Crystal record: CuNbMo14 (Cmmm)

This crystal was modelled from TiNbMo14 (Cmmm) by replacing Ti by Cu.

We optimised the atoms and lattice with plane-wave r2SCAN in VASP, keeping the symmetry. We then ran SG4 (VASP) on the result. For comparison we relaxed it with PBEsol (VASP) and the machine-learned potential MACE-MPA-0.

Computing times, on virtual CPUs of a shared Intel Xeon server
Method | k-points | One run
r2SCAN (VASP) | 6×6×4 | not given
r2SCAN (GPAW) | 6×6×4 | 9.8 min on 8 CPUs
PBEsol (VASP) | 6×6×4 | not given
SG4 (VASP) | 6×6×4 | not given
MACE-MPA-0 | n/a | under 1 s on 1 CPU
One run is the wall time to compute the 16-atom cell from scratch, at fixed geometry with those k-points, plus any analysis of its bands, orbitals and charges, which differs between methods.

SG4 is a GGA for solids, built on the semiclassical atom's expansion to fourth order. The density of states is a broadened average over interpolated bands, and can be 20% or more from the value at the Fermi level itself.

The crystal is orthorhombic (Cmmm). Its primitive cell in POSCAR format:
CuNbMo14
1.0
0 -4.4574 -3.1542
0 4.4574 -3.1542
8.8919 0 0
Cu Nb Mo
1 1 14
Direct
0 0 0
0.5 0.5 0
0.5 0.5 0.5
0 0 0.5
0 0.5 0
0.5 0 0
0 0.5 0.5
0.5 0 0.5
0.7549 0.2451 0.2467
0.2451 0.7549 0.7533
0.2451 0.7549 0.2467
0.7549 0.2451 0.7533
0.2494 0.2494 0.2533
0.7506 0.7506 0.7467
0.7506 0.7506 0.2533
0.2494 0.2494 0.7467

Method | Formation energy (eV/atom) | Volume per atom (Å³) | Bulk modulus (GPa) | Density of states within 0.4 eV of E_F (states/eV per atom)
r2SCAN | 0.054 | 15.63 | n/a | 0.62
PBEsol | 0.051 | 15.29 | n/a | 0.68
MACE-MPA-0 | 0.050 | 15.71 | 281 | n/a
SG4 | n/a | n/a | n/a | 0.68

It has no band gap in r2SCAN, and the states at the Fermi level are mainly Mo d.

At 0 K, MACE-MPA-0 finds no imaginary vibration in a supercell of 64 atoms. In r2SCAN it is unstable against its elements.